In6As4SbP (Cm)

In6As4SbP was derived from In3As2Sb (Imm2; itself made from InAs by substitution) by replacing 50% of the Sb by P in an ordered pattern.

How was it computed?
PBE: plane-wave DFT (VASP), gave the structure
PET-OMat-S: machine-learned potential, relaxed for itself

Computing times, on virtual CPUs of a shared server
Method | k-points | One run
PBE (VASP) | 4×4×4 | 3.9 min on 4 CPUs
r2SCAN+D3(BJ) (VASP) | 4×4×4 | 3.9 min on 12 CPUs
HSEsol (VASP) | 2×2×2 | 4.7 min on 8 CPUs
PET-OMat-S | n/a | under 1 s on 1 CPU
One run is the wall time to compute the 12-atom cell from scratch, at fixed geometry with those k-points, plus any analysis of its bands, orbitals and charges, which differs between methods.

The formation energy's elemental references include orthorhombic P.

Where are the atoms?
{"space_group": "Cm (No. 8)", "abc_angstrom": [7.616, 13.212, 7.619], "angles": [90, 109.3, 90], "sites": [["As", "4b", 0.0002, 0.3308, 0.0004], ["As", "4b", 0.4995, 0.3357, 0.4986], ["In", "2a", 0.363, 0, 0.1075], ["In", "2a", 0.8927, 0, 0.6396], ["In", "4b", 0.3695, 0.1756, 0.6287], ["In", "4b", 0.3777, 0.338, 0.1232], ["P", "2a", 0.0005, 0, 0.0006], ["Sb", "2a", 0.5001, 0, 0.5005]]}

What does the calculation predict?
Property | Method and value
Formation energy (eV/atom) | PBE gives −0.207, PET-OMat-S gives −0.201
Volume per atom (Å³) | PBE gives 30.15, PET-OMat-S gives 30.18
Bulk modulus (GPa) | PET-OMat-S gives 47

It has no band gap in PBE.

What is known of its stability?
At 0 K, PET-OMat-S finds no imaginary vibration at the zone centre. Its PBE energy of mixing from In3As2Sb and In3As2P in the Imm2 structure is +6 meV/atom.